Crystal record: Fe7PbO12 (C2/m)

The starting structure is that of Mn7PbO12 (R-3), with Mn replaced by Fe.

Method
VASP relaxed the atoms and the lattice in PBE+U, with PBE PAW potentials (O, Fe_pv, Pb_d), a 520 eV cutoff, Gaussian smearing of 0.05 eV, U = 5.3 eV on Fe d and 4×4×4 k-points along the computed cell's own vectors. r2SCAN was run once at that geometry, with no U, from the same starting spins. The spins are collinear and spin–orbit coupling is left out, so no moment has an orbital part. An atom's moment is the part within a sphere round it, so the atoms' moments needn't add up to the cell's. In a test, such moments on V to Ni lay typically 0.2 to 0.4 μB from measured ordered moments. In a test, a search of spin orders like the one below ended with antiparallel spins for three in four known antiferromagnets, and with parallel ones for seven in eight ferromagnets.

Computing times, on virtual CPUs of a shared server
Method | k-points | Work | Runs | Total CPU time
PBE+U (VASP) | 4×4×4 | 1 cell of 20 atoms, relaxed | 14 | 4.2 h
r2SCAN (VASP) | 4×4×4 | 1 cell of 20 atoms, fixed geometry | 1 | 71 min
A total includes any relaxation, mostly from another method's geometry, and further runs for band edges, spin states, other properties or references, whose cells and meshes can differ.

A machine-learned potential finds that the relaxed structure, once disturbed, distorts and gains about 37 meV per atom or more. The relaxed crystal lies within 0.1 Å of the higher symmetry Immm. In a test of crystals so near a higher symmetry, about one in twenty had stopped over 1 meV per atom short of its minimum. In a metal, r2SCAN tends to overstate moments. The PBE+U formation energy is against the pure elements, each relaxed by the same method but with no U on Fe. It includes the fitted corrections of Wang et al. (2021) that the Materials Project uses: −0.687 eV for each O and −2.256 eV for each Fe. In a test on known compounds, such values lay typically 0.05 eV per atom from measured enthalpies, and over 0.18 in one case of ten. It doesn't show whether the crystal is stable against other compounds.

Structure
The crystal is monoclinic, C2/m (No. 12), with a = 10.764 Å, b = 7.533 Å, c = 7.525 Å, β = 134.3°. These and the sites are of the conventional cell, and the computed one has 20 atoms.

Element | Site | Position | Spin moment in PBE+U (μB) | Spin moment in r2SCAN (μB)
O | 8j | 0.3172, 0.1832, 0.3186 | 0.11 | 0.13
O | 4i | 0.8208, 0, 0.1316 | 0.21 | 0.25
O | 8j | 0.4995, 0.1792, 0.1768 | 0.03 | 0.01
O | 4i | 0.1768, 0, 0.4883 | −0.06 | −0.08
Fe | 2d | 0, 1/2, 1/2 | 4.26 | 3.99
Fe | 2c | 0, 0, 1/2 | 4.28 | 4.04
Fe | 2b | 0, 1/2, 0 | −3.92 | −3.30
Fe | 4e | 1/4, 1/4, 0 | 4.27 | 4.01
Fe | 4f | 1/4, 1/4, 1/2 | −4.24 | −3.95
Pb | 2a | 0, 0, 0 | 0.00 | 0.00

Results
Net spin moment of the 20-atom cell: PBE+U gives 5.77 μB, r2SCAN gives 5.99 μB
Formation energy: PBE+U gives −1.515 eV/atom
Volume: PBE+U gives 10.91 Å³ per atom

In PBE+U the state given has antiparallel spins that don't cancel, and no gap or one of under 0.1 eV. Its spins started with sizes of 5 μB on Fe. The crystal was first relaxed from a start with parallel spins, and two other patterns of signs were then tried at that geometry. The lower lay 101 meV per atom of Fe below the first state, so it was relaxed in its turn and is the one given. The first had parallel spins, with a net moment of 34.00 μB for this cell. An order that wasn't tried may lie lower. The relaxation kept the symmetry of the atoms and their starting spins. Any distortions of under 0.02 Å were then averaged out. The crystal started in the space group R-3 and ended in C2/m. That change may belong to this one state at 0 K, and need not be seen in a sample. r2SCAN reached another spin state than PBE+U did.